Relaxed structures: Ca2AuZn4Si3

In Ca2AuZn4Si3, one Ca atom in 8 was replaced by Zr or Hf. All runs used one cell of 40 atoms, in which the atoms and the lattice relaxed.

Ca2AuZn4Si3 (P-4m2), relaxed in r2SCAN:
{"group": "P-4m2", "cell": {"a": 4.1, "c": 10.758}, "sites": [["Au", "1a", 0, 0, 0], ["Ca", "2g", 0, 0.5, 0.254], ["Si", "1b", 0.5, 0.5, 0], ["Si", "2g", 0, 0.5, 0.6348], ["Zn", "1c", 0.5, 0.5, 0.5], ["Zn", "1d", 0, 0, 0.5], ["Zn", "2g", 0, 0.5, 0.8562]]}

Ca2AuZn4Si3 (P-4m2), relaxed in PBEsol:
{"group": "P-4m2", "cell": {"a": 4.059, "c": 10.733}, "sites": [["Au", "1a", 0, 0, 0], ["Ca", "2g", 0, 0.5, 0.2549], ["Si", "1b", 0.5, 0.5, 0], ["Si", "2g", 0, 0.5, 0.6351], ["Zn", "1c", 0.5, 0.5, 0.5], ["Zn", "1d", 0, 0, 0.5], ["Zn", "2g", 0, 0.5, 0.8553]]}

Ca2AuZn4Si3 (P-4m2), relaxed in r2SCAN+SOC:
{"group": "P-4m2", "cell": {"a": 4.098, "c": 10.743}, "sites": [["Au", "1a", 0, 0, 0], ["Ca", "2g", 0, 0.5, 0.2532], ["Si", "1b", 0.5, 0.5, 0], ["Si", "2g", 0, 0.5, 0.635], ["Zn", "1c", 0.5, 0.5, 0.5], ["Zn", "1d", 0, 0, 0.5], ["Zn", "2g", 0, 0.5, 0.8566]]}

Ca2AuZn4Si3 (P-4m2), relaxed in HSE06:
{"group": "P-4m2", "cell": {"a": 4.119, "c": 10.892}, "sites": [["Au", "1a", 0, 0, 0], ["Ca", "2g", 0, 0.5, 0.2547], ["Si", "1b", 0.5, 0.5, 0], ["Si", "2g", 0, 0.5, 0.6356], ["Zn", "1c", 0.5, 0.5, 0.5], ["Zn", "1d", 0, 0, 0.5], ["Zn", "2g", 0, 0.5, 0.8563]]}

Ca2AuZn4Si3 (P-4m2), relaxed in HSEsol:
{"group": "P-4m2", "cell": {"a": 4.07, "c": 10.792}, "sites": [["Au", "1a", 0, 0, 0], ["Ca", "2g", 0, 0.5, 0.2548], ["Si", "1b", 0.5, 0.5, 0], ["Si", "2g", 0, 0.5, 0.6355], ["Zn", "1c", 0.5, 0.5, 0.5], ["Zn", "1d", 0, 0, 0.5], ["Zn", "2g", 0, 0.5, 0.856]]}

Zr substituting for Ca in Ca2AuZn4Si3 (P-4m2), 1 in 8, relaxed in r2SCAN:
40
Lattice="0 8.1793 0 -8.1818 0 0 4.0909 4.0897 10.6639" pbc="T T T"
Si -6.229 2.045 0.013
Si -1.953 2.045 0.013
Au -4.091 4.104 0.047
Si -6.115 6.135 0.027
Si -2.067 6.135 0.027
Au -4.091 8.165 0.047
Zn -6.174 4.059 1.522
Zn -2.008 4.059 1.522
Zn -6.174 8.21 1.522
Zn -2.008 8.21 1.522
Ca 0 6.135 2.645
Ca -4.091 2.045 2.659
Zr 0 2.045 2.726
Ca -4.091 6.135 2.717
Si -6.201 4.028 3.86
Si -1.981 4.028 3.86
Si -6.201 8.241 3.86
Si -1.981 8.241 3.86
Zn -4.091 4.019 5.286
Zn -1.972 6.135 5.286
Zn 1.972 6.135 5.286
Zn -4.091 8.25 5.286
Zn 0 4.077 5.372
Zn 0 8.192 5.372
Zn -2.028 10.224 5.367
Zn 2.028 10.224 5.367
Si -4.091 6.135 6.617
Si 0 6.135 6.815
Si -4.091 10.224 6.802
Si 0 10.224 6.82
Ca -2.048 4.084 7.989
Ca 2.048 4.084 7.989
Ca -2.048 8.185 7.989
Ca 2.048 8.185 7.989
Zn -4.091 6.135 8.998
Zn 0 6.135 9.21
Zn -4.091 10.224 9.214
Zn 0 10.224 9.173
Au -4.091 4.184 10.636
Au -4.091 8.085 10.636

Zr substituting for Ca in Ca2AuZn4Si3 (P-4m2), 1 in 8, relaxed in PBEsol:
40
Lattice="0 8.0951 0 -8.0948 0 0 4.0474 4.0476 10.6486" pbc="T T T"
Si -6.144 2.024 0.011
Si -1.951 2.024 0.011
Au -4.047 4.049 0.047
Si -6.059 6.071 0.032
Si -2.036 6.071 0.032
Au -4.047 8.094 0.047
Zn -6.112 4.01 1.534
Zn -1.983 4.01 1.534
Zn -6.112 8.132 1.534
Zn -1.983 8.132 1.534
Ca -4.047 2.024 2.679
Ca -4.047 6.071 2.715
Ca 0 6.071 2.661
Zr 0 2.024 2.775
Si -6.133 3.99 3.856
Si -1.962 3.99 3.856
Si -6.133 8.153 3.856
Si -1.962 8.153 3.856
Zn -4.047 3.984 5.274
Zn -1.958 6.071 5.273
Zn 1.958 6.071 5.273
Zn -4.047 8.158 5.274
Zn 0 4.032 5.361
Zn 0 8.11 5.361
Zn -2.003 10.119 5.357
Zn 2.003 10.119 5.357
Si -4.047 6.071 6.621
Si 0 6.071 6.795
Si -4.047 10.119 6.785
Si 0 10.119 6.817
Ca -2.026 4.044 7.959
Ca 2.026 4.044 7.959
Ca -2.026 8.098 7.959
Ca 2.026 8.098 7.959
Zn -4.047 6.071 8.987
Zn 0 6.071 9.163
Zn -4.047 10.119 9.172
Zn 0 10.119 9.159
Au -4.047 4.126 10.62
Au -4.047 8.016 10.62

Zr substituting for Ca in Ca2AuZn4Si3 (P-4m2), 1 in 8, relaxed in r2SCAN+SOC:
40
Lattice="0 8.1688 0 -8.1727 0 0 4.0864 4.0844 10.6675" pbc="T T T"
Si -6.227 2.042 0.012
Si -1.946 2.042 0.012
Au -4.086 4.11 0.049
Si -6.101 6.127 0.025
Si -2.072 6.127 0.025
Au -4.086 8.143 0.049
Zn -6.166 4.056 1.523
Zn -2.007 4.056 1.523
Zn -6.166 8.198 1.523
Zn -2.007 8.198 1.523
Ca 0 6.127 2.641
Ca -4.086 2.042 2.652
Zr 0 2.042 2.703
Ca -4.086 6.127 2.72
Si -6.196 4.023 3.861
Si -1.977 4.023 3.861
Si -6.196 8.231 3.861
Si -1.977 8.231 3.861
Zn -4.086 4.012 5.286
Zn -1.967 6.127 5.289
Zn 1.967 6.127 5.289
Zn -4.086 8.242 5.286
Zn 0 4.075 5.375
Zn 0 8.179 5.375
Zn -2.028 10.211 5.369
Zn 2.028 10.211 5.369
Si -4.086 6.127 6.617
Si 0 6.127 6.825
Si -4.086 10.211 6.809
Si 0 10.211 6.818
Ca -2.046 4.079 7.996
Ca 2.046 4.079 7.996
Ca -2.046 8.174 7.996
Ca 2.046 8.174 7.996
Zn -4.086 6.127 8.997
Zn 0 6.127 9.224
Zn -4.086 10.211 9.225
Zn 0 10.211 9.167
Au -4.086 4.185 10.644
Au -4.086 8.068 10.644

Zr substituting for Ca in Ca2AuZn4Si3 (P-4m2), 1 in 8, relaxed in HSE06:
40
Lattice="0 8.2168 0 -8.2192 0 0 4.1096 4.1084 10.7892" pbc="T T T"
Si -6.269 2.054 0.02
Si -1.95 2.054 0.02
Si -6.133 6.163 0.022
Si -2.086 6.163 0.022
Au -4.11 4.139 0.055
Au -4.11 8.186 0.055
Zn -6.206 4.081 1.536
Zn -2.013 4.081 1.536
Zn -6.206 8.245 1.536
Zn -2.013 8.245 1.536
Ca -4.11 2.054 2.678
Zr 0 2.054 2.705
Ca -4.11 6.163 2.749
Ca 0 6.163 2.672
Si -6.242 4.037 3.893
Si -1.977 4.037 3.893
Si -6.242 8.289 3.893
Si -1.977 8.289 3.893
Zn -4.11 4.033 5.345
Zn -4.11 8.293 5.345
Zn 0 4.097 5.443
Zn -1.974 6.163 5.351
Zn 1.974 6.163 5.351
Zn 0 8.228 5.443
Zn -2.036 10.271 5.433
Zn 2.036 10.271 5.433
Si -4.11 6.163 6.693
Si 0 6.163 6.921
Si -4.11 10.271 6.894
Si 0 10.271 6.907
Ca -2.058 4.101 8.089
Ca 2.058 4.101 8.089
Ca -2.058 8.224 8.089
Ca 2.058 8.224 8.089
Zn -4.11 6.163 9.101
Zn 0 6.163 9.345
Zn -4.11 10.271 9.334
Zn 0 10.271 9.274
Au -4.11 4.209 10.762
Au -4.11 8.116 10.762

Zr substituting for Ca in Ca2AuZn4Si3 (P-4m2), 1 in 8, relaxed in HSEsol:
40
Lattice="0 8.1114 0 -8.1151 0 0 4.0575 4.0557 10.7079" pbc="T T T"
Si -6.172 2.028 0.02
Si -1.944 2.028 0.02
Si -6.06 6.084 0.022
Si -2.056 6.084 0.022
Au -4.058 4.074 0.05
Au -4.058 8.093 0.05
Zn -6.125 4.028 1.532
Zn -1.99 4.028 1.532
Zn -6.125 8.139 1.532
Zn -1.99 8.139 1.532
Ca -4.058 2.028 2.67
Zr 0 2.028 2.696
Ca -4.058 6.084 2.731
Ca 0 6.084 2.66
Si -6.158 3.989 3.865
Si -1.957 3.989 3.865
Si -6.158 8.178 3.865
Si -1.957 8.178 3.865
Zn -4.058 3.984 5.305
Zn -1.953 6.084 5.309
Zn 1.953 6.084 5.309
Zn -4.058 8.183 5.305
Zn 0 4.043 5.397
Zn 0 8.124 5.397
Zn -2.01 10.139 5.39
Zn 2.01 10.139 5.39
Si -4.058 6.084 6.656
Si -4.058 10.139 6.839
Si 0 6.084 6.858
Si 0 10.139 6.855
Ca -2.032 4.05 8.021
Ca 2.032 4.05 8.021
Ca -2.032 8.117 8.021
Ca 2.032 8.117 8.021
Zn -4.058 6.084 9.043
Zn 0 6.084 9.249
Zn -4.058 10.139 9.248
Zn 0 10.139 9.203
Au -4.058 4.144 10.687
Au -4.058 8.023 10.687

Hf substituting for Ca in Ca2AuZn4Si3 (P-4m2), 1 in 8, relaxed in r2SCAN:
40
Lattice="0 8.1693 0 -8.1723 0 0 4.0861 4.0846 10.674" pbc="T T T"
Si -6.22 2.042 0.008
Si -1.953 2.042 0.008
Si -6.108 6.127 0.034
Si -2.064 6.127 0.034
Au -4.086 4.099 0.058
Au -4.086 8.155 0.058
Zn -6.174 4.045 1.525
Zn -1.998 4.045 1.525
Zn -6.174 8.209 1.525
Zn -1.998 8.209 1.525
Ca 0 6.127 2.642
Ca -4.086 2.042 2.66
Hf 0 2.042 2.684
Ca -4.086 6.127 2.723
Si -6.207 4.01 3.861
Si -1.965 4.01 3.861
Si -6.207 8.244 3.861
Si -1.965 8.244 3.861
Zn -4.086 4.007 5.285
Zn -1.961 6.127 5.286
Zn 1.961 6.127 5.286
Zn -4.086 8.247 5.285
Zn 0 4.069 5.388
Zn 0 8.185 5.388
Zn -2.022 10.212 5.382
Zn 2.022 10.212 5.382
Si -4.086 6.127 6.609
Si 0 6.127 6.827
Si -4.086 10.212 6.813
Si 0 10.212 6.839
Ca -2.046 4.079 8
Ca 2.046 4.079 8
Ca -2.046 8.175 8
Ca 2.046 8.175 8
Zn -4.086 6.127 8.995
Zn 0 6.127 9.221
Zn -4.086 10.212 9.225
Zn 0 10.212 9.191
Au -4.086 4.184 10.64
Au -4.086 8.07 10.64

Hf substituting for Ca in Ca2AuZn4Si3 (P-4m2), 1 in 8, relaxed in PBEsol:
40
Lattice="0 8.084 0 -8.086 0 0 4.043 4.042 10.6593" pbc="T T T"
Si -6.131 2.021 -0.001
Si -1.955 2.021 -0.001
Si -6.055 6.063 0.039
Si -2.031 6.063 0.039
Au -4.043 4.038 0.056
Au -4.043 8.088 0.056
Zn -6.113 3.993 1.537
Zn -1.973 3.993 1.537
Zn -6.113 8.133 1.537
Zn -1.973 8.133 1.537
Ca -4.043 2.021 2.684
Ca -4.043 6.063 2.714
Ca 0 6.063 2.659
Hf 0 2.021 2.768
Si -6.136 3.974 3.858
Si -1.95 3.974 3.858
Si -6.136 8.152 3.858
Si -1.95 8.152 3.858
Zn -4.043 3.974 5.274
Zn -1.95 6.063 5.272
Zn 1.95 6.063 5.272
Zn -4.043 8.152 5.274
Zn 0 4.023 5.375
Zn 0 8.103 5.375
Zn -1.997 10.105 5.373
Zn 1.997 10.105 5.373
Si -4.043 6.063 6.617
Si 0 6.063 6.802
Si -4.043 10.105 6.795
Si 0 10.105 6.837
Ca -2.024 4.038 7.968
Ca 2.024 4.038 7.968
Ca -2.024 8.088 7.968
Ca 2.024 8.088 7.968
Zn -4.043 6.063 8.987
Zn 0 6.063 9.166
Zn -4.043 10.105 9.18
Zn 0 10.105 9.179
Au -4.043 4.124 10.624
Au -4.043 8.002 10.624

Hf substituting for Ca in Ca2AuZn4Si3 (P-4m2), 1 in 8, relaxed in r2SCAN+SOC:
40
Lattice="0 8.1567 0 -8.161 0 0 4.0805 4.0783 10.6782" pbc="T T T"
Si -6.215 2.039 0.006
Si -1.946 2.039 0.006
Si -6.091 6.117 0.032
Si -2.07 6.117 0.032
Au -4.08 4.104 0.059
Au -4.08 8.131 0.059
Zn -6.164 4.042 1.527
Zn -1.997 4.042 1.527
Zn -6.164 8.193 1.527
Zn -1.997 8.193 1.527
Hf 0 2.039 2.65
Ca 0 6.118 2.639
Ca -4.081 2.039 2.654
Ca -4.08 6.118 2.728
Si -6.201 4.002 3.862
Si -1.96 4.002 3.862
Si -6.201 8.233 3.862
Si -1.96 8.233 3.862
Zn -4.08 3.997 5.285
Zn -1.956 6.117 5.288
Zn 1.956 6.117 5.288
Zn -4.08 8.237 5.285
Zn 0 4.066 5.392
Zn 0 8.169 5.392
Zn -2.021 10.196 5.385
Zn 2.021 10.196 5.385
Si -4.081 6.117 6.609
Si 0 6.118 6.838
Si -4.081 10.196 6.822
Si 0 10.196 6.838
Ca -2.043 4.072 8.007
Ca 2.043 4.072 8.007
Ca -2.043 8.163 8.007
Ca 2.043 8.163 8.007
Zn -4.08 6.118 8.994
Zn 0 6.118 9.235
Zn -4.08 10.196 9.238
Zn 0 10.196 9.183
Au -4.08 4.185 10.65
Au -4.08 8.05 10.65

Hf substituting for Ca in Ca2AuZn4Si3 (P-4m2), 1 in 8, relaxed in HSE06:
40
Lattice="0 8.2093 0 -8.2148 0 0 4.1074 4.1046 10.7977" pbc="T T T"
Si -6.261 2.052 0.014
Si -1.953 2.052 0.014
Si -6.132 6.157 0.027
Si -2.083 6.157 0.027
Au -4.107 4.134 0.062
Au -4.107 8.18 0.062
Zn -6.206 4.073 1.538
Zn -2.009 4.073 1.538
Zn -6.206 8.241 1.538
Zn -2.009 8.241 1.538
Ca -4.107 2.052 2.679
Hf 0 2.052 2.668
Ca 0 6.157 2.671
Ca -4.107 6.157 2.752
Si -6.25 4.022 3.894
Si -1.965 4.022 3.894
Si -6.25 8.292 3.894
Si -1.965 8.292 3.894
Zn -4.107 4.023 5.344
Zn -4.107 8.291 5.344
Zn -1.967 6.157 5.352
Zn 1.967 6.157 5.352
Zn -2.034 10.262 5.448
Zn 2.034 10.262 5.448
Zn 0 4.092 5.457
Zn 0 8.222 5.457
Si -4.107 6.157 6.688
Si 0 6.157 6.929
Si -4.107 10.262 6.904
Si 0 10.262 6.922
Ca -2.057 4.096 8.099
Ca 2.057 4.096 8.099
Ca -2.057 8.218 8.099
Ca 2.057 8.218 8.099
Zn -4.107 6.157 9.101
Zn -4.107 10.262 9.342
Zn 0 10.262 9.289
Zn 0 6.157 9.351
Au -4.107 4.208 10.768
Au -4.107 8.106 10.768

Hf substituting for Ca in Ca2AuZn4Si3 (P-4m2), 1 in 8, relaxed in HSEsol:
40
Lattice="0 8.1017 0 -8.108 0 0 4.054 4.0509 10.7174" pbc="T T T"
Si -6.162 2.025 0.014
Si -1.946 2.025 0.014
Si -6.054 6.076 0.028
Si -2.054 6.076 0.028
Au -4.054 4.069 0.057
Au -4.054 8.084 0.057
Zn -6.123 4.019 1.534
Zn -1.985 4.019 1.534
Zn -6.123 8.134 1.534
Zn -1.985 8.134 1.534
Ca -4.054 2.025 2.67
Hf 0 2.025 2.652
Ca -4.054 6.076 2.734
Ca 0 6.076 2.658
Si -6.164 3.973 3.867
Si -1.944 3.973 3.867
Si -6.164 8.18 3.867
Si -1.944 8.18 3.867
Zn -4.054 3.973 5.304
Zn -1.945 6.076 5.31
Zn 1.945 6.076 5.31
Zn -4.054 8.18 5.304
Zn 0 4.037 5.411
Zn 0 8.116 5.411
Zn -2.007 10.127 5.405
Zn 2.007 10.127 5.405
Si -4.054 6.076 6.651
Si 0 6.076 6.868
Si -4.054 10.127 6.851
Si 0 10.127 6.872
Ca -2.03 4.044 8.032
Ca 2.03 4.044 8.032
Ca -2.03 8.108 8.032
Ca 2.03 8.108 8.032
Zn -4.054 6.076 9.043
Zn 0 10.127 9.217
Zn 0 6.076 9.257
Zn -4.054 10.127 9.259
Au -4.054 4.143 10.694
Au -4.054 8.009 10.694
